Relaxed structures: FeS

Biaxial strain was applied to FeS in the (001) plane. Positive strain is tensile. The atoms and the rest of the lattice relaxed, so that the only stress is the imposed one.

FeS (P4/nmm), -0.8% biaxial strain in the (001) plane, relaxed in PBE+D3(BJ) (GPAW):
{"group": "P4/nmm", "origin": 2, "cell": {"a": 3.55, "c": 4.907}, "sites": [["Fe", "2a", 0.25, 0.75, 0], ["S", "2c", 0.25, 0.25, 0.7473]]}

FeS (P4/nmm), +0.8% biaxial strain in the (001) plane, relaxed in PBE+D3(BJ) (GPAW):
{"group": "P4/nmm", "origin": 2, "cell": {"a": 3.607, "c": 4.814}, "sites": [["Fe", "2a", 0.25, 0.75, 0], ["S", "2c", 0.25, 0.25, 0.7489]]}

FeS (P4/nmm), +1.6% biaxial strain in the (001) plane, relaxed in PBE+D3(BJ) (GPAW):
{"group": "P4/nmm", "origin": 2, "cell": {"a": 3.636, "c": 4.764}, "sites": [["Fe", "2a", 0.25, 0.75, 0], ["S", "2c", 0.25, 0.25, 0.7494]]}

FeS (P4/nmm), +1.6% biaxial strain in the (001) plane, other dimensions held, relaxed in PBE+D3(BJ) (GPAW):
{"group": "P4/nmm", "origin": 2, "cell": {"a": 3.636, "c": 4.862}, "sites": [["Fe", "2a", 0.25, 0.75, 0], ["S", "2c", 0.25, 0.25, 0.7535]]}
